Relaxed structures: Cd6S5Se

In Cd6S5Se, every Cd atom was replaced by Zn, Hg or Pb. Each began in the structure of Cd6S5Se, and the atoms and the lattice relaxed within its symmetry.

Cd6S5Se (P3m1), relaxed in PW91 (SIESTA):
{"group": "P3m1", "cell": {"a": 4.207, "c": 20.53}, "sites": [["Cd", "1a", 0, 0, 0.0036], ["Cd", "1a", 0, 0, 0.3321], ["Cd", "1a", 0, 0, 0.6603], ["Cd", "1c", "2/3", "1/3", 0.1679], ["Cd", "1c", "2/3", "1/3", 0.4964], ["Cd", "1c", "2/3", "1/3", 0.8399], ["S", "1a", 0, 0, 0.1283], ["S", "1a", 0, 0, 0.4568], ["S", "1c", "2/3", "1/3", 0.2926], ["S", "1c", "2/3", "1/3", 0.6211], ["S", "1c", "2/3", "1/3", 0.9641], ["Se", "1a", 0, 0, 0.7907]]}

Zn6S5Se (P3m1), relaxed in PW91 (SIESTA):
{"group": "P3m1", "cell": {"a": 3.871, "c": 19.011}, "sites": [["S", "1a", 0, 0, 0.1281], ["S", "1a", 0, 0, 0.4563], ["S", "1c", "2/3", "1/3", 0.2922], ["S", "1c", "2/3", "1/3", 0.6205], ["S", "1c", "2/3", "1/3", 0.964], ["Se", "1a", 0, 0, 0.7908], ["Zn", "1a", 0, 0, 0.0042], ["Zn", "1a", 0, 0, 0.3323], ["Zn", "1a", 0, 0, 0.66], ["Zn", "1c", "2/3", "1/3", 0.1683], ["Zn", "1c", "2/3", "1/3", 0.4965], ["Zn", "1c", "2/3", "1/3", 0.8408]]}

Hg6S5Se (P3m1), relaxed in PW91 (SIESTA):
{"group": "P3m1", "cell": {"a": 4.264, "c": 20.359}, "sites": [["Hg", "1a", 0, 0, 0.0026], ["Hg", "1a", 0, 0, 0.3306], ["Hg", "1a", 0, 0, 0.6586], ["Hg", "1c", "2/3", "1/3", 0.1666], ["Hg", "1c", "2/3", "1/3", 0.4947], ["Hg", "1c", "2/3", "1/3", 0.8385], ["S", "1a", 0, 0, 0.13], ["S", "1a", 0, 0, 0.4584], ["S", "1c", "2/3", "1/3", 0.2942], ["S", "1c", "2/3", "1/3", 0.6226], ["S", "1c", "2/3", "1/3", 0.9652], ["Se", "1a", 0, 0, 0.7918]]}

Pb6S5Se (P-6m2), unstable to distortion according to a learned potential, relaxed in r2SCAN (our DFT code):
{"group": "P-6m2", "cell": {"a": 5.051, "c": 17.874}, "sites": [["Pb", "1d", "1/3", "2/3", 0.5], ["Pb", "1e", "2/3", "1/3", 0], ["Pb", "2h", "1/3", "2/3", 0.166], ["Pb", "2i", "2/3", "1/3", 0.3293], ["S", "1c", "1/3", "2/3", 0], ["S", "2h", "1/3", "2/3", 0.3317], ["S", "2i", "2/3", "1/3", 0.1651], ["Se", "1f", "2/3", "1/3", 0.5]]}

Pb6S5Se (P-6m2), unstable to distortion according to a learned potential, relaxed in PW91 (SIESTA):
{"group": "P-6m2", "cell": {"a": 5.101, "c": 18.021}, "sites": [["Pb", "1d", "1/3", "2/3", 0.5], ["Pb", "1e", "2/3", "1/3", 0], ["Pb", "2h", "1/3", "2/3", 0.166], ["Pb", "2i", "2/3", "1/3", 0.3292], ["S", "1c", "1/3", "2/3", 0], ["S", "2h", "1/3", "2/3", 0.3319], ["S", "2i", "2/3", "1/3", 0.165], ["Se", "1f", "2/3", "1/3", 0.5]]}

Hg6S5Se (P3m1), held on the lattice of Cd6S5Se, relaxed in r2SCAN (our DFT code):
{"group": "P3m1", "cell": {"a": 4.191, "c": 20.467}, "sites": [["Hg", "1a", 0, 0, 0.0036], ["Hg", "1a", 0, 0, 0.332], ["Hg", "1a", 0, 0, 0.6604], ["Hg", "1c", "2/3", "1/3", 0.1679], ["Hg", "1c", "2/3", "1/3", 0.4961], ["Hg", "1c", "2/3", "1/3", 0.8401], ["S", "1a", 0, 0, 0.1284], ["S", "1a", 0, 0, 0.4571], ["S", "1c", "2/3", "1/3", 0.2928], ["S", "1c", "2/3", "1/3", 0.6214], ["S", "1c", "2/3", "1/3", 0.9639], ["Se", "1a", 0, 0, 0.7904]]}

Hg6S5Se (P3m1), held on the lattice of Cd6S5Se, relaxed in PW91 (SIESTA):
{"group": "P3m1", "cell": {"a": 4.207, "c": 20.53}, "sites": [["Hg", "1a", 0, 0, 0.0035], ["Hg", "1a", 0, 0, 0.3316], ["Hg", "1a", 0, 0, 0.6597], ["Hg", "1c", "2/3", "1/3", 0.1676], ["Hg", "1c", "2/3", "1/3", 0.4956], ["Hg", "1c", "2/3", "1/3", 0.8397], ["S", "1a", 0, 0, 0.129], ["S", "1a", 0, 0, 0.4574], ["S", "1c", "2/3", "1/3", 0.2932], ["S", "1c", "2/3", "1/3", 0.6216], ["S", "1c", "2/3", "1/3", 0.9643], ["Se", "1a", 0, 0, 0.7907]]}
